Crystal record: RuAgO4 (P-1)

The starting structure is a calculated one from the Alexandria database (agm002229329).

Method
Structure relaxed by r2SCAN in our DFT code. Also run on that structure: the hybrid HSE06 (our DFT code). Relaxed separately: PBEsol (our DFT code).

Computing times, on virtual CPUs of a shared Intel Xeon server
Method | k-points | One run
r2SCAN (our DFT code) | 7×7×6 | 2.7 min on 4 CPUs
r2SCAN (VASP) | 7×7×6 | not given
PBEsol (our DFT code) | 7×7×6 | 4.3 min on 4 CPUs
r2SCAN+D3(BJ)-ATM (our DFT code) | 7×7×6 | 3.3 min on 4 CPUs
HSE06 (our DFT code) | 7×7×6 | 4.1 min on 8 CPUs
PBEsol+DMFT (w2dynamics) | 8×8×6 | not given
One run is the wall time to compute the 12-atom cell from scratch, at fixed geometry with those k-points, plus any analysis of its bands, orbitals and charges, which differs between methods. DMFT's k-points and times are for primitive cells, which can have fewer atoms, and one run covers its bands and all the iterations of its loop.

HSE06 tends to make a metal's bands too wide and its moments too large, so a GGA is often nearer to measurement. The density of states is a broadened average over interpolated bands, and can be 20% or more from the value at the Fermi level itself.

Structure
{"space_group": "P-1 (No. 2)", "abc_angstrom": [4.938, 5.318, 6.379], "angles": [67.6, 74.73, 88.07], "sites": [["O", "2i", 0.0026, 0.1609, 0.0939], ["O", "2i", 0.2101, 0.3886, 0.6232], ["O", "2i", 0.4161, 0.7706, 0.0851], ["O", "2i", 0.5616, 0.004, 0.5858], ["Ru", "2i", 0.2956, 0.0944, 0.8362], ["Ag", "2i", 0.1445, 0.3524, 0.3007]]}

Properties
Method | Formation energy (eV/atom) | Volume per atom (Å³) | Density of states within 0.4 eV of E_F (states/eV per atom) | Highest phonon at Γ (cm⁻¹)
r2SCAN | −0.615 | 12.42 | 0.44 | n/a
HSE06 | n/a | n/a | 0.25 | n/a
PBEsol | −0.579 | 12.20 | 0.52 | 809

It has no band gap in r2SCAN, and the states at the Fermi level are mainly O p and Ru d. It has none in HSE06 either. The machine-learned potential MACE-MPA-0 has no result, as it relaxes the parent to another structure. Dynamical mean-field theory (PBEsol+DMFT in w2dynamics; U = 4.8 eV and J = 0.62 eV on Ru d; a static U of 8 eV on O p) describes the paramagnet at 600 K. Such results depend on U and J, and some true Mott insulators stay metals. The paramagnet is a Fermi liquid. It has a mass enhancement of 1.3 and no large unscreened d moment.

Stability
At 0 K, PBEsol finds no imaginary vibration at the zone centre.